Relaxed structures: B2CS

In B2CS, every S atom was replaced by Se or Te. Each began in the structure of B2CS, and the atoms and the lattice relaxed within its symmetry.

B2CS (I-42d), relaxed in SCAN (GPAW):
{"group": "I-42d", "cell": {"a": 4.141, "c": 8.186}, "sites": [["B", "8d", 0.1852, 0.75, 0.125], ["C", "4a", 0, 0, 0], ["S", "4b", 0, 0, 0.5]]}

B2CS (I-42d), relaxed in WC (SIESTA):
{"group": "I-42d", "cell": {"a": 4.158, "c": 8.235}, "sites": [["B", "8d", 0.1865, 0.75, 0.125], ["C", "4a", 0, 0, 0], ["S", "4b", 0, 0, 0.5]]}

B2CTe (I-42d), relaxed in LDA (VASP):
{"group": "I-42d", "cell": {"a": 4.538, "c": 8.666}, "sites": [["B", "8d", 0.1351, 0.75, 0.125], ["C", "4a", 0, 0, 0], ["Te", "4b", 0, 0, 0.5]]}

B2CTe (I-42d), relaxed in SCAN (GPAW):
{"group": "I-42d", "cell": {"a": 4.566, "c": 8.725}, "sites": [["B", "8d", 0.1379, 0.75, 0.125], ["C", "4a", 0, 0, 0], ["Te", "4b", 0, 0, 0.5]]}

B2CTe (I-42d), relaxed in WC (SIESTA):
{"group": "I-42d", "cell": {"a": 4.598, "c": 8.808}, "sites": [["B", "8d", 0.1357, 0.75, 0.125], ["C", "4a", 0, 0, 0], ["Te", "4b", 0, 0, 0.5]]}
